Relaxed structures: MgCu2SiSSe3

In MgCu2SiSSe3, one S atom in 4 was replaced by Cl or Te. All runs used one cell of 32 atoms, in which the atoms and the lattice relaxed.

Cl substituting for S in MgCu2SiSSe3 (Cm), 1 in 4, spin-polarized, relaxed in r2SCAN (VASP):
32
Lattice="0 7.89 0 -7.9994 -3.945 5.5541 7.9717 3.945 5.3247" pbc="T T T"
Cl 0.347 7.89 0.958
Se 0.129 3.945 1.282
Si 1.996 3.945 2.639
Mg 2.021 7.89 2.605
Mg -2.101 3.945 2.681
Si -2.055 0 2.822
Se 1.942 2.13 4.05
Se 1.942 5.76 4.05
Se -2.1 1.852 4.196
Se -2.1 6.038 4.196
Cu 3.976 6.029 5.372
Cu 3.976 9.751 5.372
Cu -0.053 2.087 5.459
Cu -0.053 5.803 5.459
Cu -4.059 -1.87 5.606
Cu -4.059 1.87 5.606
Se 4.191 3.945 6.593
Se 0.174 7.89 6.68
S 3.774 7.89 6.674
Se -3.816 3.945 6.805
S -0.258 3.945 6.775
S -4.282 0 6.877
Mg 1.952 3.945 7.852
Mg -2.065 0 8.031
Si 2.054 7.89 8.002
Si -1.948 3.945 8.124
Se 2.082 1.863 9.343
Se 2.082 6.027 9.343
Se -2.017 2.117 9.519
Se -2.017 5.773 9.519
Cu 0.095 2.108 10.624
Cu 0.095 5.782 10.624

Cl substituting for S in MgCu2SiSSe3 (Cm), 1 in 4, spin-polarized, relaxed in PBEsol (VASP):
32
Lattice="0 7.8724 0 -7.9666 -3.9362 5.501 7.9395 3.9362 5.2743" pbc="T T T"
Cl 0.304 7.872 0.921
Se 0.124 3.936 1.24
Si 1.983 3.936 2.616
Mg 1.994 7.872 2.586
Mg -2.086 3.936 2.665
Si -1.964 0 2.789
Se 1.928 2.124 4.044
Se 1.928 5.748 4.044
Se -2.101 1.847 4.186
Se -2.101 6.025 4.186
Cu 3.954 6.011 5.331
Cu 3.954 9.734 5.331
Cu -0.066 2.087 5.412
Cu -0.066 5.785 5.412
Cu -4.059 -1.871 5.562
Cu -4.059 1.871 5.562
Se 4.229 3.936 6.503
Se 0.18 7.872 6.584
S 3.77 7.872 6.59
Se -3.809 3.936 6.723
S -0.249 3.936 6.693
S -4.266 0 6.788
Mg 1.976 3.936 7.735
Mg -2.052 0 7.934
Si 2.052 7.872 7.926
Si -1.934 3.936 8.053
Se 2.074 1.872 9.267
Se 2.074 6 9.267
Se -2.019 2.104 9.449
Se -2.019 5.769 9.449
Cu 0.089 2.083 10.523
Cu 0.089 5.789 10.523

Te substituting for S in MgCu2SiSSe3 (Cm), 1 in 4, relaxed in r2SCAN (VASP):
32
Lattice="0 7.9965 0 -7.9479 -3.9982 5.4359 8.0286 3.9982 5.3673" pbc="T T T"
Te -0.041 0 1.199
Se 0.207 3.998 1.266
Mg -2.03 3.998 2.614
Si 2.07 3.998 2.629
Si -2.016 0 2.717
Mg 2.19 7.996 2.805
Se -2.007 1.849 4.084
Se 2.049 2.214 4.085
Se 2.049 5.782 4.085
Se -2.007 6.148 4.084
Cu 0.009 2.1 5.407
Cu 0.009 5.896 5.407
Cu 4.075 6.106 5.406
Cu 4.075 9.887 5.406
Cu -3.998 -1.877 5.458
Cu -3.998 1.877 5.458
Se -3.767 3.998 6.633
Se 4.24 3.998 6.618
Se 0.265 7.996 6.617
S -4.165 0 6.742
S -0.184 3.998 6.67
S 3.873 7.996 6.671
Mg 1.98 3.998 7.867
Mg -1.978 0 7.961
Si -1.909 3.998 7.968
Si 2.13 7.996 7.97
Se 2.135 1.867 9.315
Se 2.135 6.13 9.315
Se -1.931 2.182 9.368
Se -1.931 5.815 9.368
Cu 0.122 2.1 10.599
Cu 0.122 5.897 10.599

Te substituting for S in MgCu2SiSSe3 (Cm), 1 in 4, relaxed in PBEsol (VASP):
32
Lattice="0 7.9786 0 -7.935 -3.9893 5.3743 8.014 3.9893 5.3041" pbc="T T T"
Te -0.023 0 1.174
Se 0.201 3.989 1.221
Mg -2.029 3.989 2.576
Si 2.063 3.989 2.596
Si -2.002 0 2.688
Mg 2.197 7.979 2.802
Se -2.005 1.85 4.064
Se 2.037 2.215 4.074
Se 2.037 5.763 4.074
Se -2.005 6.128 4.064
Cu 4.065 6.092 5.34
Cu 4.065 9.865 5.34
Cu -3.991 -1.876 5.402
Cu -3.991 1.876 5.402
Cu 0.001 2.095 5.353
Cu 0.001 5.883 5.353
Se -3.773 3.989 6.536
Se 4.245 3.989 6.511
Se 0.265 7.979 6.513
S -4.161 0 6.639
S -0.192 3.989 6.57
S 3.868 7.979 6.565
Mg 1.976 3.989 7.748
Mg -1.978 0 7.855
Si -1.913 3.989 7.88
Si 2.129 7.979 7.878
Se 2.136 1.872 9.225
Se 2.136 6.106 9.225
Se -1.931 2.169 9.284
Se -1.931 5.81 9.284
Cu 0.123 2.093 10.468
Cu 0.123 5.886 10.468
